Relaxed structures: NbP

Biaxial strain was applied to NbP in the (110) plane. Positive strain is tensile. The atoms and the rest of the lattice relaxed, so that the only stress is the imposed one.

NbP (I41md), -1% biaxial strain in the (110) plane, relaxed in PBEsol (VASP):
{"group": "Fdd2", "cell": {"a": 4.647, "b": 4.715, "c": 11.17}, "sites": [["Nb", "8a", 0, 0, 0.5011], ["P", "8a", 0, 0, 0.0829]]}

NbP (I41md), -2% biaxial strain in the (110) plane, relaxed in PBEsol (VASP):
{"group": "Fdd2", "cell": {"a": 4.6, "b": 4.736, "c": 11.057}, "sites": [["Nb", "8a", 0, 0, 0.5013], ["P", "8a", 0, 0, 0.0827]]}

NbP (I41md), -3% biaxial strain in the (110) plane, relaxed in PBEsol (VASP):
{"group": "Fdd2", "cell": {"a": 4.553, "b": 4.757, "c": 10.944}, "sites": [["Nb", "8a", 0, 0, 0.5014], ["P", "8a", 0, 0, 0.0826]]}

NbP (I41md), -3% biaxial strain in the (110) plane, relaxed in r2SCAN (VASP):
{"group": "Fdd2", "cell": {"a": 4.576, "b": 4.785, "c": 11.113}, "sites": [["Nb", "8a", 0, 0, 0.501], ["P", "8a", 0, 0, 0.083]]}

NbP (I41md), -3% biaxial strain in the (110) plane, relaxed in RPBE (SIESTA):
{"group": "Fdd2", "cell": {"a": 4.609, "b": 4.818, "c": 11.18}, "sites": [["Nb", "8a", 0, 0, 0.5011], ["P", "8a", 0, 0, 0.0829]]}

NbP (I41md), -3% biaxial strain in the (110) plane, other dimensions held, relaxed in PBEsol (VASP):
{"group": "Fdd2", "cell": {"a": 4.553, "b": 4.694, "c": 10.944}, "sites": [["Nb", "8a", 0, 0, 0.5014], ["P", "8a", 0, 0, 0.0826]]}
